Relaxed structures: ZrTiO4

A uniaxial stress strained ZrTiO4 along [010]. Positive strain is tensile. Indices refer to the conventional cell of the ordered crystal (Pmma). The atoms and the rest of the lattice relaxed, so that the only stress is the imposed one.

ZrTiO4 (Pmma), -1.5% uniaxial strain along [010], relaxed in PBEsol (VASP):
{"group": "Pmma", "cell": {"a": 3.9, "b": 3.821, "c": 10.246}, "sites": [["O", "2e", 0.25, 0, 0.3497], ["O", "2e", 0.25, 0, 0.923], ["O", "2f", 0.25, 0.5, 0.1946], ["O", "2f", 0.25, 0.5, 0.5781], ["Ti", "2f", 0.25, 0.5, 0.3896], ["Zr", "2e", 0.25, 0, 0.1352]]}

ZrTiO4 (Pmma), -0.75% uniaxial strain along [010], relaxed in PBEsol (VASP):
{"group": "Pmma", "cell": {"a": 3.897, "b": 3.85, "c": 10.195}, "sites": [["O", "2e", 0.25, 0, 0.3502], ["O", "2e", 0.25, 0, 0.9224], ["O", "2f", 0.25, 0.5, 0.1939], ["O", "2f", 0.25, 0.5, 0.5787], ["Ti", "2f", 0.25, 0.5, 0.3889], ["Zr", "2e", 0.25, 0, 0.136]]}

ZrTiO4 (Pmma), +0.75% uniaxial strain along [010], relaxed in PBEsol (VASP):
{"group": "Pmma", "cell": {"a": 3.89, "b": 3.908, "c": 10.103}, "sites": [["O", "2e", 0.25, 0, 0.3511], ["O", "2e", 0.25, 0, 0.9214], ["O", "2f", 0.25, 0.5, 0.1925], ["O", "2f", 0.25, 0.5, 0.5798], ["Ti", "2f", 0.25, 0.5, 0.3875], ["Zr", "2e", 0.25, 0, 0.1376]]}

ZrTiO4 (Pmma), +1.5% uniaxial strain along [010], relaxed in PBEsol (VASP):
{"group": "Pmma", "cell": {"a": 3.886, "b": 3.938, "c": 10.062}, "sites": [["O", "2e", 0.25, 0, 0.3515], ["O", "2e", 0.25, 0, 0.9209], ["O", "2f", 0.25, 0.5, 0.1919], ["O", "2f", 0.25, 0.5, 0.5803], ["Ti", "2f", 0.25, 0.5, 0.3869], ["Zr", "2e", 0.25, 0, 0.1384]]}

ZrTiO4 (Pmma), +1.5% uniaxial strain along [010], other dimensions held, relaxed in PBEsol (VASP):
{"group": "Pmma", "cell": {"a": 3.893, "b": 3.938, "c": 10.147}, "sites": [["O", "2e", 0.25, 0, 0.3503], ["O", "2e", 0.25, 0, 0.9215], ["O", "2f", 0.25, 0.5, 0.1926], ["O", "2f", 0.25, 0.5, 0.5791], ["Ti", "2f", 0.25, 0.5, 0.3869], ["Zr", "2e", 0.25, 0, 0.1381]]}
